Relaxed structures: AgCu5Zn4

Films of AgCu5Zn4 with (101) faces were cut to different thicknesses. Each has the bulk's composition, and bare surfaces. Indices refer to the conventional cell of the ordered crystal (P4/mmm). The in-plane lattice was held at the bulk's, and all atoms relaxed.

AgCu5Zn4 (P4/mmm), relaxed in PBEsol:
{"group": "P4/mmm", "cell": {"a": 2.945, "c": 14.577}, "sites": [["Ag", "1d", 0.5, 0.5, 0.5], ["Cu", "1a", 0, 0, 0], ["Cu", "2g", 0, 0, 0.1943], ["Cu", "2g", 0, 0, 0.3857], ["Zn", "2h", 0.5, 0.5, 0.0974], ["Zn", "2h", 0.5, 0.5, 0.292]]}

The (101) surface of AgCu5Zn4 (P4/mmm), 5.7 Å film, relaxed in r2SCAN:
20
Lattice="14.98 0 0 0 2.9549 0 0 0 18.1537" pbc="T T F"
Zn 0.899 1.477 6.419
Cu 9.049 0 6.884
Zn 4.143 1.477 7.197
Cu 11.67 0 7.252
Ag 6.858 1.477 7.323
Cu 14.238 0 7.507
Cu 2.219 0 7.864
Zn 10.096 1.477 8.471
Cu 5.265 0 8.902
Zn 12.795 1.477 8.927
Zn 0.543 1.477 9.227
Cu 8.073 0 9.251
Zn 3.242 1.477 9.683
Cu 11.119 0 10.289
Cu 14.08 0 10.647
Ag 6.479 1.477 10.831
Cu 1.668 0 10.902
Zn 9.195 1.477 10.957
Cu 4.289 0 11.27
Zn 12.439 1.477 11.735

The (101) surface of AgCu5Zn4 (P4/mmm), 5.7 Å film, relaxed in PBEsol:
20
Lattice="14.882 0 0 0 2.9443 0 0 0 18.1537" pbc="T T F"
Zn 0.879 1.472 6.421
Cu 8.988 0 6.894
Zn 4.141 1.472 7.192
Cu 11.579 0 7.271
Ag 6.821 1.472 7.324
Cu 14.126 0 7.515
Cu 2.215 0 7.852
Zn 10.011 1.472 8.497
Cu 5.259 0 8.906
Zn 12.702 1.472 8.946
Cu 7.992 0 9.248
Zn 0.549 1.472 9.208
Zn 3.24 1.472 9.657
Cu 11.036 0 10.302
Cu 14.007 0 10.639
Ag 6.43 1.472 10.83
Cu 1.672 0 10.883
Zn 9.109 1.472 10.962
Cu 4.263 0 11.26
Zn 12.371 1.472 11.732

The (101) surface of AgCu5Zn4 (P4/mmm), 8.6 Å film, relaxed in r2SCAN:
30
Lattice="14.98 0 0 0 2.9549 0 0 0 21.0091" pbc="T T F"
Cu 9.015 0 6.747
Zn 1.19 1.477 6.69
Zn 3.999 1.477 7.125
Cu 11.643 0 7.151
Ag 6.836 1.477 7.292
Cu 14.29 0 7.441
Cu 2.394 0 8.332
Zn 10.062 1.477 8.359
Cu 5.146 0 8.709
Zn 12.774 1.477 8.779
Cu 8.148 0 9.158
Zn 0.489 1.477 9.238
Cu 11.135 0 10.122
Zn 3.578 1.477 10.07
Cu 13.885 0 10.505
Ag 6.395 1.477 10.505
Cu 1.655 0 10.887
Zn 9.213 1.477 10.939
Zn 12.302 1.477 11.772
Cu 4.643 0 11.851
Zn 0.016 1.477 12.231
Cu 7.644 0 12.3
Cu 10.397 0 12.677
Zn 2.729 1.477 12.65
Cu 13.481 0 13.568
Ag 5.955 1.477 13.717
Cu 1.147 0 13.858
Zn 8.791 1.477 13.884
Cu 3.776 0 14.262
Zn 11.601 1.477 14.319

The (101) surface of AgCu5Zn4 (P4/mmm), 8.6 Å film, relaxed in PBEsol:
30
Lattice="14.882 0 0 0 2.9443 0 0 0 21.0091" pbc="T T F"
Cu 8.956 0 6.739
Zn 1.211 1.472 6.722
Zn 3.989 1.472 7.113
Cu 11.559 0 7.155
Ag 6.785 1.472 7.254
Cu 14.192 0 7.449
Cu 2.417 0 8.372
Zn 9.98 1.472 8.369
Cu 5.14 0 8.7
Zn 12.681 1.472 8.786
Cu 8.048 0 9.117
Zn 0.488 1.472 9.235
Cu 11.051 0 10.13
Zn 3.599 1.472 10.1
Cu 13.794 0 10.505
Ag 6.353 1.472 10.505
Cu 1.656 0 10.879
Zn 9.108 1.472 10.91
Zn 12.218 1.472 11.774
Cu 4.659 0 11.892
Zn 0.026 1.472 12.223
Cu 7.567 0 12.309
Cu 10.29 0 12.637
Zn 2.727 1.472 12.64
Cu 13.397 0 13.561
Ag 5.922 1.472 13.756
Cu 1.148 0 13.854
Zn 8.717 1.472 13.896
Cu 3.751 0 14.27
Zn 11.496 1.472 14.288

The (101) surface of AgCu5Zn4 (P4/mmm), 11.4 Å film, relaxed in r2SCAN:
40
Lattice="14.98 0 0 0 2.9549 0 0 0 23.8646" pbc="T T F"
Zn 1.129 1.477 6.539
Cu 9.005 0 6.703
Cu 11.744 0 7.08
Zn 4.067 1.477 7.057
Ag 6.857 1.477 7.39
Cu 14.413 0 7.574
Cu 2.336 0 8.079
Zn 10.125 1.477 8.232
Cu 5.095 0 8.764
Zn 12.807 1.477 8.751
Cu 8.282 0 9.184
Zn 0.671 1.477 9.352
Zn 3.359 1.477 9.868
Cu 11.123 0 10.006
Cu 13.923 0 10.451
Ag 6.471 1.477 10.503
Zn 9.306 1.477 10.974
Cu 1.762 0 11.181
Cu 4.469 0 11.529
Zn 12.246 1.477 11.667
Zn 14.977 1.477 12.197
Cu 7.774 0 12.335
Cu 10.482 0 12.684
Zn 2.937 1.477 12.89
Cu 13.3 0 13.413
Ag 5.772 1.477 13.362
Cu 1.121 0 13.859
Zn 8.884 1.477 13.997
Zn 11.572 1.477 14.512
Cu 3.962 0 14.681
Cu 7.148 0 15.1
Zn 14.416 1.477 15.113
Zn 2.119 1.477 15.632
Cu 9.908 0 15.786
Cu 12.81 0 16.291
Ag 5.386 1.477 16.475
Cu 0.499 0 16.785
Zn 8.176 1.477 16.808
Cu 3.238 0 17.161
Zn 11.114 1.477 17.326

The (101) surface of AgCu5Zn4 (P4/mmm), 11.4 Å film, relaxed in PBEsol:
40
Lattice="14.882 0 0 0 2.9443 0 0 0 23.8646" pbc="T T F"
Zn 1.126 1.472 6.55
Cu 8.944 0 6.721
Cu 11.647 0 7.085
Zn 4.072 1.472 7.064
Ag 6.813 1.472 7.405
Cu 14.311 0 7.582
Cu 2.339 0 8.083
Zn 10.046 1.472 8.264
Cu 5.081 0 8.788
Zn 12.71 1.472 8.753
Cu 8.202 0 9.187
Zn 0.676 1.472 9.351
Zn 3.341 1.472 9.869
Cu 11.052 0 10.027
Cu 13.831 0 10.436
Ag 6.433 1.472 10.519
Zn 9.229 1.472 10.972
Cu 1.755 0 11.188
Cu 4.446 0 11.522
Zn 12.176 1.472 11.68
Zn 14.869 1.472 12.184
Cu 7.717 0 12.343
Cu 10.408 0 12.677
Zn 2.934 1.472 12.893
Ag 5.73 1.472 13.345
Cu 13.214 0 13.428
Cu 1.111 0 13.838
Zn 8.822 1.472 13.996
Zn 11.487 1.472 14.514
Cu 3.961 0 14.678
Cu 7.082 0 15.076
Zn 14.335 1.472 15.112
Zn 2.117 1.472 15.601
Cu 9.824 0 15.782
Cu 12.734 0 16.283
Ag 5.35 1.472 16.46
Cu 0.516 0 16.78
Zn 8.091 1.472 16.8
Cu 3.219 0 17.143
Zn 11.037 1.472 17.315
